Relaxed structures: TiNi2Al

In TiNi2Al, every Ti atom was replaced by Ga, Mo or W. Each began in the structure of TiNi2Al, and the atoms and the lattice relaxed within its symmetry.

TiNi2Al (Fm-3m), relaxed in WC (SIESTA):
{"group": "Fm-3m", "cell": {"a": 5.843}, "sites": [["Al", "4a", 0, 0, 0], ["Ni", "8c", 0.25, 0.25, 0.25], ["Ti", "4b", 0, 0, 0.5]]}

GaNi2Al (Fm-3m), relaxed in PBEsol (our DFT code):
{"group": "Fm-3m", "cell": {"a": 5.731}, "sites": [["Al", "4a", 0, 0, 0], ["Ga", "4b", 0, 0, 0.5], ["Ni", "8c", 0.25, 0.25, 0.25]]}

MoNi2Al (Fm-3m), unstable to distortion according to a learned potential, relaxed in PBEsol (our DFT code):
{"group": "Fm-3m", "cell": {"a": 5.842}, "sites": [["Al", "4a", 0, 0, 0], ["Mo", "4b", 0, 0, 0.5], ["Ni", "8c", 0.25, 0.25, 0.25]]}

MoNi2Al (Fm-3m), unstable to distortion according to a learned potential, relaxed in r2SCAN (our DFT code):
{"group": "Fm-3m", "cell": {"a": 5.861}, "sites": [["Al", "4a", 0, 0, 0], ["Mo", "4b", 0, 0, 0.5], ["Ni", "8c", 0.25, 0.25, 0.25]]}

MoNi2Al (Fm-3m), unstable to distortion according to a learned potential, relaxed in WC (SIESTA):
{"group": "Fm-3m", "cell": {"a": 5.863}, "sites": [["Al", "4a", 0, 0, 0], ["Mo", "4b", 0, 0, 0.5], ["Ni", "8c", 0.25, 0.25, 0.25]]}

WNi2Al (Fm-3m), relaxed in LDA (VASP):
{"group": "Fm-3m", "cell": {"a": 5.802}, "sites": [["Al", "4a", 0, 0, 0], ["Ni", "8c", 0.25, 0.25, 0.25], ["W", "4b", 0, 0, 0.5]]}

WNi2Al (Fm-3m), relaxed in r2SCAN (our DFT code):
{"group": "Fm-3m", "cell": {"a": 5.863}, "sites": [["Al", "4a", 0, 0, 0], ["Ni", "8c", 0.25, 0.25, 0.25], ["W", "4b", 0, 0, 0.5]]}

WNi2Al (Fm-3m), relaxed in WC (SIESTA):
{"group": "Fm-3m", "cell": {"a": 5.869}, "sites": [["Al", "4a", 0, 0, 0], ["Ni", "8c", 0.25, 0.25, 0.25], ["W", "4b", 0, 0, 0.5]]}

WNi2Al (Fm-3m), held on the lattice of TiNi2Al, spin-polarized, relaxed in PBEsol (our DFT code):
{"group": "Fm-3m", "cell": {"a": 5.828}, "sites": [["Al", "4a", 0, 0, 0], ["Ni", "8c", 0.25, 0.25, 0.25], ["W", "4b", 0, 0, 0.5]]}

WNi2Al (Fm-3m), held on the lattice of TiNi2Al, spin-polarized, relaxed in r2SCAN (our DFT code):
{"group": "Fm-3m", "cell": {"a": 5.847}, "sites": [["Al", "4a", 0, 0, 0], ["Ni", "8c", 0.25, 0.25, 0.25], ["W", "4b", 0, 0, 0.5]]}

WNi2Al (Fm-3m), held on the lattice of TiNi2Al, spin-polarized, relaxed in WC (SIESTA):
{"group": "Fm-3m", "cell": {"a": 5.843}, "sites": [["Al", "4a", 0, 0, 0], ["Ni", "8c", 0.25, 0.25, 0.25], ["W", "4b", 0, 0, 0.5]]}
